Relaxed structures: Hf3NbO8

A uniaxial stress strained Hf3NbO8 along [001]. Positive strain is tensile. The atoms and the rest of the lattice relaxed, so that the only stress is the imposed one.

Hf3NbO8 (I-42m), relaxed in PBE (Quantum ESPRESSO):
{"group": "I-42m", "cell": {"a": 5.084, "c": 10.428}, "sites": [["Hf", "2b", 0, 0, 0.5], ["Hf", "4d", 0, 0.5, 0.25], ["Nb", "2a", 0, 0, 0], ["O", "8i", 0.229, 0.229, 0.6529], ["O", "8i", 0.2392, 0.2392, 0.9039]]}

Hf3NbO8 (I-42m), relaxed in PBEsol (SIESTA):
{"group": "I-42m", "cell": {"a": 5.034, "c": 10.238}, "sites": [["Hf", "2b", 0, 0, 0.5], ["Hf", "4d", 0, 0.5, 0.25], ["Nb", "2a", 0, 0, 0], ["O", "8i", 0.2359, 0.2359, 0.6477], ["O", "8i", 0.2415, 0.2415, 0.8986]]}

Hf3NbO8 (I-42m), -0.5% uniaxial strain along [001], relaxed in PBE (Quantum ESPRESSO):
{"group": "I-42m", "cell": {"a": 5.086, "c": 10.375}, "sites": [["Hf", "2b", 0, 0, 0.5], ["Hf", "4d", 0, 0.5, 0.25], ["Nb", "2a", 0, 0, 0], ["O", "8i", 0.2293, 0.2293, 0.6521], ["O", "8i", 0.2391, 0.2391, 0.9032]]}

Hf3NbO8 (I-42m), -0.5% uniaxial strain along [001], relaxed in PBEsol (SIESTA):
{"group": "I-42m", "cell": {"a": 5.037, "c": 10.188}, "sites": [["Hf", "2b", 0, 0, 0.5], ["Hf", "4d", 0, 0.5, 0.25], ["Nb", "2a", 0, 0, 0], ["O", "8i", 0.2364, 0.2364, 0.6469], ["O", "8i", 0.2416, 0.2416, 0.8979]]}

Hf3NbO8 (I-42m), -1% uniaxial strain along [001], relaxed in PBE (Quantum ESPRESSO):
{"group": "I-42m", "cell": {"a": 5.089, "c": 10.323}, "sites": [["Hf", "2b", 0, 0, 0.5], ["Hf", "4d", 0, 0.5, 0.25], ["Nb", "2a", 0, 0, 0], ["O", "8i", 0.2297, 0.2297, 0.6514], ["O", "8i", 0.2391, 0.2391, 0.9025]]}

Hf3NbO8 (I-42m), -1% uniaxial strain along [001], relaxed in PBEsol (SIESTA):
{"group": "I-42m", "cell": {"a": 5.04, "c": 10.136}, "sites": [["Hf", "2b", 0, 0, 0.5], ["Hf", "4d", 0, 0.5, 0.25], ["Nb", "2a", 0, 0, 0], ["O", "8i", 0.2371, 0.2371, 0.6461], ["O", "8i", 0.2417, 0.2417, 0.8971]]}

Hf3NbO8 (I-42m), -1.5% uniaxial strain along [001], relaxed in PBE (Quantum ESPRESSO):
{"group": "I-42m", "cell": {"a": 5.092, "c": 10.271}, "sites": [["Hf", "2b", 0, 0, 0.5], ["Hf", "4d", 0, 0.5, 0.25], ["Nb", "2a", 0, 0, 0], ["O", "8i", 0.2302, 0.2302, 0.6507], ["O", "8i", 0.2392, 0.2392, 0.9018]]}

Hf3NbO8 (I-42m), -1.5% uniaxial strain along [001], relaxed in PBEsol (SIESTA):
{"group": "I-42m", "cell": {"a": 5.043, "c": 10.085}, "sites": [["Hf", "2b", 0, 0, 0.5], ["Hf", "4d", 0, 0.5, 0.25], ["Nb", "2a", 0, 0, 0], ["O", "8i", 0.2377, 0.2377, 0.6453], ["O", "8i", 0.2419, 0.2419, 0.8963]]}

Hf3NbO8 (I-42m), -1.5% uniaxial strain along [001], other dimensions held, relaxed in PBE (Quantum ESPRESSO):
{"group": "I-42m", "cell": {"a": 5.084, "c": 10.271}, "sites": [["Hf", "2b", 0, 0, 0.5], ["Hf", "4d", 0, 0.5, 0.25], ["Nb", "2a", 0, 0, 0], ["O", "8i", 0.2307, 0.2307, 0.6504], ["O", "8i", 0.2394, 0.2394, 0.9015]]}

Hf3NbO8 (I-42m), -1.5% uniaxial strain along [001], other dimensions held, relaxed in PBEsol (SIESTA):
{"group": "I-42m", "cell": {"a": 5.034, "c": 10.085}, "sites": [["Hf", "2b", 0, 0, 0.5], ["Hf", "4d", 0, 0.5, 0.25], ["Nb", "2a", 0, 0, 0], ["O", "8i", 0.2383, 0.2383, 0.645], ["O", "8i", 0.2422, 0.2422, 0.8961]]}
